Relaxed structures: KLaTi2O6

The crystal structure of KLaTi2O6 was changed from Amm2 to Cm or Fm-3m. The composition was held, and the atoms and the lattice relaxed within each structure's symmetry.

KLaTi2O6 (Amm2), started as Amm2, relaxed in LDA+U (Quantum ESPRESSO):
{"group": "Amm2", "cell": {"a": 7.762, "b": 5.464, "c": 5.464}, "sites": [["K", "2b", 0.5, 0, 0.0058], ["La", "2a", 0, 0, 0.0058], ["O", "2a", 0, 0, 0.5057], ["O", "2b", 0.5, 0, 0.5058], ["O", "8f", 0.2285, 0.25, 0.7558], ["Ti", "4c", 0.2564, 0, 0.5058]]}

KLaTi2O6 (Amm2), started as Amm2, relaxed in PBEsol+U (SIESTA):
{"group": "Amm2", "cell": {"a": 7.857, "b": 5.542, "c": 5.542}, "sites": [["K", "2b", 0.5, 0, 0.0057], ["La", "2a", 0, 0, 0.0058], ["O", "2a", 0, 0, 0.5058], ["O", "2b", 0.5, 0, 0.5058], ["O", "8f", 0.2279, 0.25, 0.2558], ["Ti", "4c", 0.2559, 0, 0.5058]]}

KLaTi2O6 (Fm-3m), unstable to distortion according to a learned potential, relaxed in LDA+U (Quantum ESPRESSO):
{"group": "Fm-3m", "cell": {"a": 7.726}, "sites": [["K", "4b", 0, 0, 0.5], ["La", "4a", 0, 0, 0], ["O", "24d", 0, 0.25, 0.25], ["Ti", "8c", 0.25, 0.25, 0.25]]}

KLaTi2O6 (Fm-3m), unstable to distortion according to a learned potential, relaxed in PBEsol+U (SIESTA):
{"group": "Fm-3m", "cell": {"a": 7.828}, "sites": [["K", "4b", 0, 0, 0.5], ["La", "4a", 0, 0, 0], ["O", "24d", 0, 0.25, 0.25], ["Ti", "8c", 0.25, 0.25, 0.25]]}
